Crystal record: RbMnS2 (I-4m2)

RbMnS2 was built from RbMnSe2 (I-4m2) by replacing Se by S.

PBEsol: plane-wave DFT (VASP), gave the structure
HSE06: hybrid DFT (VASP), at the PBEsol geometry

Computing times, on virtual CPUs of a shared Intel Xeon server
Method | k-points | One run
PBEsol (VASP) | 10×10×10 | not given
SCAN+rVV10 (VASP) | 10×10×10 | not given
SCAN (GPAW) | 10×10×10 | 5.2 min on 8 CPUs
HSE06 (VASP) | 8×8×8 | not given
PBEsol+DMFT (w2dynamics) | 10×10×10 | not given
One run is the wall time to compute the 4-atom cell from scratch, at fixed geometry with those k-points, plus any analysis of its bands, orbitals and charges, which differs between methods. HSE06 (VASP) takes its exact exchange from every second k-point along each axis. DMFT's k-points and times are for primitive cells, which can have fewer atoms, and one run covers its bands and all the iterations of its loop.

The formation energy's elemental references include antiferromagnetic fcc Mn and the S8 molecule. The anisotropy is the energy with the spins across an axis, as a mean over such directions, less that with them along it. Here that axis is the crystal's main axis of symmetry. It is the spin-orbit part alone, with no dipolar or shape energy, for a perfectly ordered crystal at 0 K, from the magnetic force theorem on a finer k-mesh than the one listed (in the first method, 17×17×17). In tests on 17 metals, PBEsol gave the measured sign for 16, but came within a factor of two for only 10. A semiconductor whose gap it closes can get the wrong sign, as MnTe did. HSE06 tends to make a metal's bands too wide and its moments too large, so a GGA is often nearer to measurement. Bulk RbMnS2 was computed with parallel spins. At its relaxed geometry under PBEsol, the lower of two antiparallel starts ends about 35 meV per magnetic atom lower, so the moment, gap and stability given are not the ground state's.

Property | Method and value
Formation energy (eV/atom) | PBEsol gives −0.736
Spin moment per atom (μB) | PBEsol gives 1.00, HSE06 gives 1.00
Volume per atom (Å³) | PBEsol gives 23.47
Magnetocrystalline anisotropy (positive for an easy axis), in meV/atom | PBEsol gives 0.020

It has no band gap in PBEsol, and the states at the Fermi level are mainly Mn d and S p. It has none in HSE06 either. LDA in the program GPAW disagrees on the spin moment per atom, giving 0.00 μB. SCAN+rVV10 in the program VASP disagrees on the formation energy, giving −1.084 eV/atom. Dynamical mean-field theory (PBEsol+DMFT in w2dynamics; U = 6 eV and J = 0.76 eV on Mn d; a static U of 3 eV on S p) describes the paramagnet at 600 K. Such results depend on U and J, and some true Mott insulators stay metals. The paramagnet is a bad metal, in which d electrons of Mn scatter too strongly to form quasiparticles, so it has no mass enhancement. It has unscreened d moments of up to 3.5 μB.

At 0 K, PBEsol finds no imaginary vibration at the zone centre.

The crystal is tetragonal (I-4m2). Its primitive cell in fractional coordinates:
a, b, c = 3.737, 3.737, 7.224 Å; α, β, γ = 104.99°, 104.99°, 90°
Mn 0.25 0.75 0.5
S 0.6542 0.6542 0.3084
S 0.3458 0.3458 0.6916
Rb 0 0 0